Relaxed structures: PdSnSe2

Films of PdSnSe2 with (11-20) faces were cut to different thicknesses. Each has the bulk's composition, and bare surfaces. Indices refer to the conventional cell of the ordered crystal (R-3m). The in-plane lattice was held at the bulk's, and all atoms relaxed.

PdSnSe2 (R-3m), relaxed in r2SCAN:
{"group": "R-3m", "cell": {"a": 3.962, "c": 18.846}, "sites": [["Pd", "3a", 0, 0, 0], ["Se", "6c", 0, 0, 0.2592], ["Sn", "3b", 0, 0, 0.5]]}

PdSnSe2 (R-3m), relaxed in r2SCAN+SOC:
{"group": "R-3m", "cell": {"a": 3.961, "c": 18.856}, "sites": [["Pd", "3a", 0, 0, 0], ["Se", "6c", 0, 0, 0.2592], ["Sn", "3b", 0, 0, 0.5]]}

The (11-20) surface of PdSnSe2 (R-3m), 3.9 Å film, relaxed in r2SCAN:
8
Lattice="6.6854 0.0091 0 -2.3566 6.4447 0 0 0 14.9659" pbc="T T F"
Sn 3.343 0.005 6.214
Se 0.985 2.012 6.705
Se 3.344 4.442 6.705
Pd -1.178 3.222 7.199
Pd 0 0 7.767
Se 4.522 1.219 8.261
Se -0.193 5.234 8.261
Sn 2.164 3.227 8.752

The (11-20) surface of PdSnSe2 (R-3m), 3.9 Å film, relaxed in PBEsol:
8
Lattice="6.611 0.0006 0 -2.3385 6.3953 0 0 0 14.9659" pbc="T T F"
Sn 3.305 0 6.286
Se 0.953 1.997 6.623
Se 3.319 4.399 6.623
Pd -1.169 3.198 7.253
Pd 0 0 7.712
Se 4.489 1.201 8.343
Se -0.216 5.194 8.343
Sn 2.136 3.198 8.68

The (11-20) surface of PdSnSe2 (R-3m), 3.9 Å film, relaxed in r2SCAN+SOC:
8
Lattice="6.6885 0.0104 0 -2.3564 6.4442 0 0 0 14.9659" pbc="T T F"
Sn 3.344 0.005 6.212
Se 0.986 2.013 6.708
Se 3.346 4.442 6.708
Pd -1.178 3.222 7.199
Pd 0 0 7.767
Se 4.524 1.22 8.258
Se -0.192 5.235 8.258
Sn 2.166 3.227 8.754

The (11-20) surface of PdSnSe2 (R-3m), 5.9 Å film, relaxed in r2SCAN:
12
Lattice="6.6854 0.0091 0 -2.3566 6.4447 0 0 0 16.9319" pbc="T T F"
Sn 3.343 0.005 6.318
Se 0.788 1.632 6.706
Se 3.541 4.822 6.706
Pd -1.178 3.222 6.929
Pd 0 0 8.466
Se 4.246 1.538 8.466
Sn 2.164 3.227 8.466
Se 0.082 4.916 8.466
Pd -1.178 3.222 10.003
Se 0.788 1.632 10.226
Se 3.541 4.822 10.226
Sn 3.343 0.005 10.614

The (11-20) surface of PdSnSe2 (R-3m), 5.9 Å film, relaxed in PBEsol:
12
Lattice="6.611 0.0006 0 -2.3385 6.3953 0 0 0 16.9319" pbc="T T F"
Sn 3.305 0 6.303
Se 0.753 1.604 6.708
Se 3.519 4.792 6.708
Pd -1.169 3.198 6.951
Pd 0 0 8.466
Se 4.238 1.506 8.466
Sn 2.136 3.198 8.466
Se 0.035 4.89 8.466
Pd -1.169 3.198 9.981
Se 0.753 1.604 10.224
Se 3.519 4.792 10.224
Sn 3.305 0 10.629

The (11-20) surface of PdSnSe2 (R-3m), 5.9 Å film, relaxed in r2SCAN+SOC:
12
Lattice="6.6885 0.0104 0 -2.3564 6.4442 0 0 0 16.9319" pbc="T T F"
Sn 3.344 0.005 6.314
Se 0.788 1.633 6.707
Se 3.545 4.821 6.707
Pd -1.178 3.222 6.933
Pd 0 0 8.466
Se 4.247 1.535 8.466
Sn 2.166 3.227 8.466
Se 0.085 4.92 8.466
Pd -1.178 3.222 9.999
Se 0.788 1.633 10.225
Se 3.545 4.821 10.225
Sn 3.344 0.005 10.618

The (11-20) surface of PdSnSe2 (R-3m), 7.9 Å film, relaxed in r2SCAN:
16
Lattice="6.6854 0.0091 0 -2.3566 6.4447 0 0 0 18.8978" pbc="T T F"
Sn 3.343 0.005 6.455
Se 0.801 1.619 6.689
Se 3.528 4.835 6.689
Pd -1.178 3.222 6.884
Sn 2.164 3.227 8.315
Pd 0 0 8.528
Se 4.416 1.581 8.49
Se -0.087 4.873 8.49
Se 1.091 1.651 10.408
Pd -1.178 3.222 10.37
Se 3.238 4.803 10.408
Sn 3.343 0.005 10.583
Pd 0 0 12.014
Se 4.706 1.612 12.209
Se -0.377 4.841 12.209
Sn 2.164 3.227 12.443

The (11-20) surface of PdSnSe2 (R-3m), 7.9 Å film, relaxed in PBEsol:
16
Lattice="6.611 0.0006 0 -2.3385 6.3953 0 0 0 18.8978" pbc="T T F"
Sn 3.305 0 6.512
Se 0.766 1.59 6.672
Se 3.506 4.806 6.672
Pd -1.169 3.198 6.838
Sn 2.136 3.198 8.316
Pd 0 0 8.508
Se 4.449 1.58 8.518
Se -0.177 4.816 8.518
Se 0.992 1.618 10.38
Pd -1.169 3.198 10.39
Se 3.28 4.778 10.38
Sn 3.305 0 10.582
Pd 0 0 12.06
Se 4.676 1.608 12.226
Se -0.403 4.788 12.226
Sn 2.136 3.198 12.386

The (11-20) surface of PdSnSe2 (R-3m), 7.9 Å film, relaxed in r2SCAN+SOC:
16
Lattice="6.6885 0.0104 0 -2.3564 6.4442 0 0 0 18.8978" pbc="T T F"
Sn 3.344 0.005 6.454
Se 0.802 1.62 6.689
Se 3.53 4.835 6.689
Pd -1.178 3.222 6.886
Sn 2.166 3.227 8.313
Pd 0 0 8.529
Se 4.419 1.581 8.49
Se -0.086 4.873 8.49
Se 1.092 1.651 10.408
Pd -1.178 3.222 10.368
Se 3.24 4.803 10.408
Sn 3.344 0.005 10.585
Pd 0 0 12.011
Se 4.708 1.612 12.208
Se -0.376 4.842 12.208
Sn 2.166 3.227 12.443
